Relaxed structures: ZnSnO3

In ZnSnO3, one Sn atom in 8 was replaced by Ge or Bi. All runs used one cell of 40 atoms, in which the atoms and the lattice relaxed.

Ge substituting for Sn in ZnSnO3 (R-3), 1 in 8, relaxed in PBEsol (VASP):
{"group": "R3", "cell": {"a": 10.555, "c": 14.02}, "sites": [["Ge", "3a", 0, 0, 0.1553], ["O", "9b", 0.0015, 0.6505, 0.2497], ["O", "9b", 0.0025, 0.1445, 0.2473], ["O", "9b", 0.0108, 0.1833, 0.5804], ["O", "9b", 0.0121, 0.8492, 0.0915], ["O", "9b", 0.0193, 0.3364, 0.0823], ["O", "9b", 0.1528, 0.1513, 0.751], ["O", "9b", 0.1605, 0.6827, 0.083], ["O", "9b", 0.1679, 0.4853, 0.5817], ["Sn", "3a", 0, 0, 0.8508], ["Sn", "9b", 0.0007, 0.499, 0.1488], ["Sn", "9b", 0.0058, 0.5044, 0.85], ["Zn", "3a", 0, 0, 0.3644], ["Zn", "3a", 0, 0, 0.6348], ["Zn", "9b", 0.1671, 0.3376, 0.9666], ["Zn", "9b", 0.169, 0.8286, 0.6991]]}

Bi substituting for Sn in ZnSnO3 (R-3), 1 in 8, spin-polarized, relaxed in PBEsol (VASP):
{"group": "R3", "cell": {"a": 10.701, "c": 14.072}, "sites": [["Bi", "3a", 0, 0, 0.1387], ["O", "9b", 0.005, 0.1569, 0.25], ["O", "9b", 0.005, 0.6537, 0.2482], ["O", "9b", 0.0163, 0.3364, 0.0867], ["O", "9b", 0.0167, 0.1852, 0.5841], ["O", "9b", 0.0208, 0.8212, 0.0799], ["O", "9b", 0.152, 0.1467, 0.7517], ["O", "9b", 0.1664, 0.6789, 0.0865], ["O", "9b", 0.1712, 0.4863, 0.5832], ["Sn", "3a", 0, 0, 0.8513], ["Sn", "9b", 0.166, 0.8323, 0.483], ["Sn", "9b", 0.1679, 0.338, 0.185], ["Zn", "3a", 0, 0, 0.3629], ["Zn", "3a", 0, 0, 0.6355], ["Zn", "9b", 0.0065, 0.502, 0.3642], ["Zn", "9b", 0.1655, 0.8319, 0.968]]}
